Relaxed structures: Cu2ZnSiS4

In Cu2ZnSiS4, one Cu atom in 8 (site 2 of 2) was replaced by Ag, Cd or Pb. All runs used one cell of 32 atoms, in which the atoms and the lattice relaxed.

Ag substituting for Cu (site 2 of 2) in Cu2ZnSiS4 (Pc), 1 in 8, relaxed in r2SCAN:
32
Lattice="-6.156 6.4206 0.0014 6.1539 6.4187 -0.0096 -6.1466 0.0057 -7.3953" pbc="T T T"
S -8.483 5.487 -7.356
Si -9.191 7.508 -7.373
Cu -6.081 11.871 -7.401
Ag -3.148 4.29 -5.56
S -8.43 8.377 -5.579
S -2.38 8.539 -5.615
Zn -6.189 2.057 -5.496
S -5.598 4.325 -5.473
Zn -6.096 8.492 -5.511
Cu -3.127 10.73 -5.544
S -5.415 10.749 -5.449
Si -6.182 5.306 -3.667
Si 0.054 5.324 -3.656
Cu -3.094 7.459 -3.675
S -2.175 11.702 -3.699
Cu -3.081 0.968 -3.644
S -2.071 5.405 -3.603
S -5.385 7.31 -3.632
S 0.793 7.341 -3.647
S -5.437 4.295 -1.916
S 0.738 4.299 -1.893
S -2.315 2.136 -1.778
Cu -0.025 2.116 -1.839
Zn -3.092 4.334 -1.827
Cu -0.038 8.531 -1.844
Zn -3.084 10.743 -1.801
S -2.318 8.526 -1.734
S 3.937 5.602 -0.069
S 0.959 1.144 -0.002
Cu -0.042 5.454 -0.037
S 0.955 7.534 -0.031
Si 3.107 7.561 -0.022

Ag substituting for Cu (site 2 of 2) in Cu2ZnSiS4 (Pc), 1 in 8, relaxed in PBEsol:
32
Lattice="-6.112 6.3772 -0.0008 6.1095 6.3748 -0.0074 -6.105 0.0059 -7.3315" pbc="T T T"
S -8.412 5.435 -7.286
Si -9.128 7.457 -7.313
Cu -6.039 11.79 -7.337
Ag -3.127 4.258 -5.504
S -8.379 8.337 -5.511
Zn -6.058 8.438 -5.463
S -2.37 8.494 -5.544
Cu -3.104 10.656 -5.498
Zn -6.149 2.045 -5.45
S -5.545 4.295 -5.449
S -5.365 10.676 -5.427
S -2.178 11.627 -3.676
Cu -3.058 0.957 -3.611
Si -6.135 5.274 -3.636
Si 0.053 5.29 -3.627
S -2.079 5.376 -3.583
S -5.334 7.281 -3.593
S 0.796 7.31 -3.606
Cu -3.071 7.411 -3.642
S -5.401 4.255 -1.878
S 0.726 4.258 -1.856
S -2.288 2.117 -1.783
Cu -0.026 2.104 -1.825
Zn -3.072 4.3 -1.811
Cu -0.037 8.475 -1.829
Zn -3.067 10.669 -1.782
S -2.292 8.471 -1.743
S 3.918 5.541 -0.051
S 0.931 1.128 -0.012
Cu -0.041 5.417 -0.036
S 0.925 7.474 -0.039
Si 3.084 7.504 -0.019

Ag substituting for Cu (site 2 of 2) in Cu2ZnSiS4 (Pc), 1 in 8, relaxed in HSE06:
32
Lattice="-6.1876 6.4624 0.0034 6.1871 6.4619 -0.0102 -6.1775 0.0041 -7.4732" pbc="T T T"
S -5.196 1.171 -7.466
S -8.539 5.546 -7.439
Si -9.238 7.564 -7.449
S -8.481 8.435 -5.66
S -2.385 8.581 -5.698
Zn -6.212 2.067 -5.551
Ag -3.153 4.329 -5.618
Zn -6.129 8.542 -5.565
Cu -3.136 10.806 -5.601
S -5.622 4.351 -5.507
S -5.457 10.818 -5.48
Cu -3.09 0.965 -3.687
Si -6.208 5.334 -3.706
Si 0.054 5.35 -3.696
S -5.429 7.336 -3.68
S 0.783 7.365 -3.695
Cu -3.104 7.49 -3.72
S -2.162 11.765 -3.73
S -2.07 5.414 -3.637
S -5.465 4.336 -1.957
Cu -0.023 2.122 -1.86
S 0.744 4.341 -1.936
Cu -0.034 8.58 -1.865
S -2.346 2.148 -1.771
Zn -3.104 4.368 -1.836
Zn -3.094 10.819 -1.821
S -2.347 8.579 -1.73
S 3.934 5.652 -0.072
Cu -0.034 5.501 -0.036
S 0.979 7.604 -0.019
Si 3.125 7.616 -0.02
Cu 0.066 11.957 -0.007

Cd substituting for Cu (site 2 of 2) in Cu2ZnSiS4 (Pc), 1 in 8, relaxed in r2SCAN:
32
Lattice="-6.1641 6.4211 0.0023 6.1503 6.4079 -0.006 -6.1506 0.0086 -7.4858" pbc="T T T"
Cu -6.087 11.86 -7.485
S -8.485 5.48 -7.441
Zn -6.196 2.031 -5.567
S -5.601 4.338 -5.551
Cd -3.102 4.302 -5.644
S -8.438 8.341 -5.631
Zn -6.077 8.491 -5.569
S -2.386 8.525 -5.643
Cu -3.133 10.72 -5.612
S -5.426 10.752 -5.549
Cu -3.098 0.974 -3.669
Si -6.188 5.313 -3.68
Si 0.083 5.299 -3.708
S -5.401 7.331 -3.667
S 0.777 7.346 -3.688
Cu -3.123 7.467 -3.707
S -2.201 11.698 -3.743
S -2.103 5.4 -3.619
Cu -0.034 2.116 -1.859
S -5.458 4.297 -1.908
S 0.734 4.302 -1.893
Cu -0.041 8.505 -1.859
Zn -3.108 10.704 -1.858
S -2.323 2.133 -1.822
Zn -3.126 4.323 -1.809
S -2.323 8.498 -1.78
S 3.934 5.602 -0.109
S 0.944 1.149 -0.009
Cu -0.043 5.453 -0.049
Si -3.055 7.494 -0.008
S 0.942 7.535 -0.018
Si 3.107 7.606 -0.013

Cd substituting for Cu (site 2 of 2) in Cu2ZnSiS4 (Pc), 1 in 8, relaxed in PBEsol:
32
Lattice="-6.1249 6.3844 0.0024 6.11 6.3701 -0.0127 -6.1067 0.013 -7.407" pbc="T T T"
S -8.416 5.436 -7.358
Cu -6.042 11.798 -7.41
Cd -3.084 4.266 -5.596
S -2.372 8.494 -5.564
Cu -3.102 10.659 -5.564
Zn -6.155 2.025 -5.507
S -5.563 4.316 -5.515
S -8.38 8.292 -5.546
Zn -6.037 8.449 -5.513
S -5.369 10.691 -5.519
Si 0.089 5.272 -3.676
Cu -3.098 7.421 -3.673
S -2.206 11.634 -3.716
Cu -3.076 0.962 -3.627
Si -6.146 5.291 -3.64
S -2.1 5.381 -3.594
S -5.352 7.311 -3.619
S 0.783 7.325 -3.642
S -5.424 4.261 -1.867
S 0.722 4.266 -1.854
S -2.295 2.123 -1.826
Cu -0.032 2.109 -1.841
Zn -3.106 4.297 -1.801
S -2.298 8.454 -1.788
Cu -0.041 8.464 -1.844
Zn -3.094 10.64 -1.835
S 3.924 5.557 -0.109
S 0.916 1.136 -0.019
Cu -0.045 5.426 -0.048
Si -3.036 7.451 -0.012
S 0.913 7.485 -0.032
Si 3.086 7.563 -0.018

Cd substituting for Cu (site 2 of 2) in Cu2ZnSiS4 (Pc), 1 in 8, relaxed in HSE06:
32
Lattice="-6.2322 6.4836 0.0062 6.2092 6.4616 -0.0034 -6.2132 0.0092 -7.5267" pbc="T T T"
S -5.23 1.177 -7.523
S -8.589 5.56 -7.49
Cu -6.147 11.981 -7.516
Cd -3.161 4.334 -5.681
S -8.524 8.43 -5.7
S -2.411 8.596 -5.709
Zn -6.257 2.056 -5.598
Zn -6.138 8.562 -5.594
Cu -3.169 10.827 -5.63
S -5.673 4.382 -5.549
S -5.498 10.845 -5.535
Cu -3.125 0.975 -3.69
Si 0.071 5.346 -3.726
Si -6.27 5.364 -3.698
S -2.114 5.416 -3.656
S -5.477 7.37 -3.689
S 0.773 7.384 -3.722
Cu -3.157 7.501 -3.729
S -2.218 11.796 -3.738
Cu -0.032 2.133 -1.865
S -5.524 4.351 -1.949
S 0.741 4.352 -1.93
Cu -0.041 8.571 -1.871
S -2.359 2.16 -1.79
Zn -3.169 4.374 -1.822
S -2.359 8.572 -1.755
Zn -3.148 10.805 -1.84
Cu -0.048 5.522 -0.056
S 3.962 5.672 -0.09
Si -3.093 7.566 -0.003
S 0.981 7.617 -0.007
Si 3.137 7.665 -0.007

Pb substituting for Cu (site 2 of 2) in Cu2ZnSiS4 (Pc), 1 in 8, relaxed in r2SCAN:
32
Lattice="-6.2614 6.5568 0.0073 6.2134 6.5114 -0.0083 -6.225 0.0242 -7.3522" pbc="T T T"
S -5.182 1.242 -7.325
Si -9.278 7.615 -7.343
Cu -6.022 12.139 -7.296
Pb -3.395 4.225 -5.993
S -8.416 8.314 -5.506
S -2.489 8.753 -5.531
Zn -6.355 2.072 -5.433
S -6.051 4.445 -5.398
Zn -6.089 8.65 -5.445
S -5.505 10.95 -5.384
Cu -3.201 10.971 -5.442
S -2.108 5.492 -3.713
Cu -3.137 0.98 -3.559
Si 0.032 5.429 -3.611
Cu -3.19 7.525 -3.644
S 0.79 7.46 -3.632
Si -6.411 5.443 -3.55
S -5.501 7.42 -3.544
S -2.349 11.906 -3.521
S -5.539 4.376 -1.884
S 0.738 4.402 -1.851
Zn -3.179 4.48 -1.918
Cu -0.022 2.215 -1.807
S -2.35 2.304 -1.807
S -2.31 8.584 -1.756
Cu -0.025 8.656 -1.811
Zn -3.172 10.817 -1.586
S 4.224 5.992 -0.205
Cu -0.11 5.592 -0.067
S -2.435 5.548 -0.001
S 1.012 7.647 -0.015
Si 3.181 7.81 -0.038

Pb substituting for Cu (site 2 of 2) in Cu2ZnSiS4 (Pc), 1 in 8, relaxed in PBEsol:
32
Lattice="-6.2242 6.4984 0.0047 6.1676 6.4449 -0.0212 -6.1775 0.037 -7.288" pbc="T T T"
S -5.166 1.236 -7.268
Si -9.216 7.568 -7.282
Cu -5.981 12.031 -7.239
Pb -3.398 4.175 -5.961
S -2.481 8.678 -5.47
Zn -6.313 2.059 -5.384
S -6.034 4.417 -5.367
S -8.353 8.253 -5.434
Zn -6.043 8.589 -5.4
S -5.445 10.861 -5.361
Cu -3.168 10.872 -5.428
S -2.122 5.431 -3.728
Si 0.033 5.383 -3.577
Cu -3.169 7.448 -3.624
S 0.797 7.42 -3.598
Cu -3.113 0.989 -3.521
Si -6.371 5.414 -3.51
S -5.448 7.388 -3.501
S -2.363 11.811 -3.523
Zn -3.163 4.444 -1.918
Cu -0.024 2.197 -1.784
S -2.317 2.284 -1.804
S -5.503 4.332 -1.843
S 0.743 4.348 -1.807
S -2.287 8.506 -1.774
Cu -0.027 8.581 -1.808
Zn -3.148 10.71 -1.612
S 4.202 5.897 -0.23
Cu -0.109 5.547 -0.068
S -2.406 5.484 -0.005
S 0.974 7.571 -0.031
Si 3.15 7.72 -0.05

Pb substituting for Cu (site 2 of 2) in Cu2ZnSiS4 (Pc), 1 in 8, relaxed in HSE06:
32
Lattice="-6.2888 6.5915 0.0089 6.2556 6.5601 -0.0126 -6.2563 0.0188 -7.427" pbc="T T T"
S -5.193 1.254 -7.39
Si -9.326 7.676 -7.413
Cu -6.031 12.211 -7.365
Pb -3.417 4.279 -6.07
S -8.472 8.391 -5.584
S -2.479 8.789 -5.612
Zn -6.379 2.065 -5.485
Zn -6.119 8.689 -5.5
Cu -3.186 11.046 -5.502
S -6.075 4.455 -5.434
S -5.527 11.005 -5.414
S -2.092 5.484 -3.754
Si 0.044 5.449 -3.653
Cu -3.189 7.544 -3.684
S 0.786 7.477 -3.677
Cu -3.148 0.984 -3.592
Si -6.431 5.461 -3.59
S -5.539 7.434 -3.596
S -2.319 11.98 -3.556
S -5.561 4.411 -1.925
S 0.748 4.442 -1.887
Zn -3.183 4.521 -1.927
Cu -0.02 2.218 -1.828
S -2.381 2.323 -1.795
S -2.335 8.641 -1.75
Cu -0.014 8.704 -1.828
Zn -3.18 10.899 -1.626
S 4.236 6.043 -0.224
Cu -0.101 5.637 -0.068
S -2.453 5.616 -0.003
S 1.049 7.709 -0.005
Si 3.209 7.867 -0.039
